Crystal record: Na2BaMgPNO8 (P3)

This crystal was built from Na2BaMgP2O8 (P-3) by replacing 50% of the P by N in an ordered pattern.

How was it computed?
Structure relaxed by PBE in the program VASP. Also run on that structure: the hybrid HSE06 (VASP). Relaxed separately: the machine-learned potential MACE-MPA-0+D3(BJ).

Computing times, on virtual CPUs of a shared server
Method | k-points | One run
PBE (VASP) | 5×5×4 | 2.3 min on 1 CPU
r2SCAN+rVV10 (VASP) | 5×5×4 | 9.2 min on 1 CPU
HSE06 (VASP) | 3×3×2 | 5.5 min on 4 CPUs
MACE-MPA-0+D3(BJ) | n/a | under 1 s on 1 CPU
One run is the wall time to compute the 14-atom cell from scratch, at fixed geometry with those k-points, plus any analysis of its bands, orbitals and charges, which differs between methods.

The formation energy's elemental references include orthorhombic P.

Where are the atoms?
The crystal is trigonal (P3). Its primitive cell in extended XYZ format, in Å:
14
Lattice="2.6032 -4.5089 0 2.6032 4.5089 0 0 0 7.2999" pbc="T T T"
O 3.603 0.606 1.273
O 2.88 2.817 1.273
O 1.327 1.086 1.273
O 2.603 1.503 3.099
O 2.603 -1.503 3.908
O 3.999 -1.072 5.978
O 2.279 -2.927 5.978
O 1.532 -0.51 5.978
Na 2.603 -1.503 1.526
Na 2.603 1.503 6.418
Mg 0 0 7.227
N 2.603 1.503 1.777
P 2.603 -1.503 5.447
Ba 0 0 3.597

What is known of its stability?
At 0 K, PBE finds no imaginary vibration at the zone centre. Its PBE energy of mixing from Na2BaMgP2O8 and Na2BaMgN2O8 in the P-3 structure is +3 meV/atom.

What does the calculation predict?
Band gap (eV): PBE gives 4.42, HSE06 gives 6.38
Formation energy (eV/atom): PBE gives −1.911, MACE-MPA-0+D3(BJ) gives −2.106
Volume per atom (Å³): PBE gives 12.24, MACE-MPA-0+D3(BJ) gives 12.09
Mean static permittivity: PBE gives 11.5
Bulk modulus (GPa): PBE gives 72, MACE-MPA-0+D3(BJ) gives 73

In PBE the gap is indirect; the valence edge is mainly O p; the conduction edge is mainly O s, O p and N s.